Crystal record: Au2InSn (R3m)

Au2InSn was modelled from Au2CuSn (R3m) by replacing Cu by In.

How was it computed?
The geometry is from r2SCAN (our DFT code, 500 eV cutoff) under symmetry constraints. Values from the hybrid HSE06 (our DFT code) follow a separate relaxation.

Computing times, on virtual CPUs of a shared AMD EPYC server
Method | k-points | One run
r2SCAN (our DFT code) | 11×11×11 | 95 s on 1 CPU
r2SCAN+D3(BJ)-ATM (our DFT code) | 11×11×11 | 2.4 min on 1 CPU
TM (VASP) | 11×11×11 | not given
HSE06 (our DFT code) | 9×9×9 | 58 s on 8 CPUs
HSE03 (our DFT code) | 9×9×9 | 56 s on 8 CPUs
One run is the wall time to compute the 4-atom cell from scratch, at fixed geometry with those k-points, plus any analysis of its bands, orbitals and charges, which differs between methods.

The cell's proportions changed by 50% as it relaxed. The plasma energy is the unscreened one, from the bands' slopes on the Fermi surface, which was sampled on a fine grid of its own, and not on the k-mesh. It is not the plasmon's energy, which is shifted by transitions between bands. Among metals that have been measured, Drude fits to optical data mostly come within 10% of such values for simple and noble metals. They are up to about 40% lower for transition metals and their compounds, and lower still for strongly correlated ones. The mean over directions is a root mean square. Spin-orbit coupling can matter with Au: in tests on metals with 5d elements, it lowered the plasma energy by 5% typically and 17% at most. The product ρλ of resistivity and mean free path follows from the Fermi surface alone, which was sampled on a fine grid of its own, and not on the k-mesh. It assumes one mean free path λ for all electrons, and gives neither ρ nor λ by itself. The smaller it is, the less resistivity a thin film's or wire's surfaces add. As a guide to real films it is rough: among metals that have been measured, fits to resistivity against thickness match it for some, and are larger for most, at times tenfold. The mean over directions is a harmonic one. Spin-orbit coupling can matter with Au: in tests on W and Pt, it raised ρλ by 10 to 25%. HSE06 tends to make a metal's bands too wide and its moments too large, so a GGA is often nearer to measurement.

Where are the atoms?
The crystal is trigonal (R3m). Its primitive cell in POSCAR format:
Au2InSn
1.0
2.0259 1.1696 6.4902
-2.0259 1.1696 6.4902
0 -2.3393 6.4902
In Sn Au
1 1 2
Direct
0.3963 0.3963 0.3963
0.2255 0.2255 0.2255
0.9768 0.9768 0.9768
0.8107 0.8107 0.8107

What does the calculation predict?
Method | Formation energy (eV/atom) | Volume per atom (Å³) | Drude plasma energy (mean over directions), in eV | Resistivity times mean free path, ρλ (mean over directions), in 10⁻¹⁶ Ω m²
r2SCAN | −0.105 | 23.07 | 7.27 | 10.8
HSE06 | −0.053 | 23.20 | n/a | n/a

It has no band gap in r2SCAN. It has none in HSE06 or HSE03 either. Local-orbital PBEsol in the program SIESTA has no result, as it relaxes the crystal to another structure.

What is known of its stability?
At 0 K, PBEsol in our DFT code finds an imaginary vibration in a supercell of 256 atoms, which may only come from too few k-points.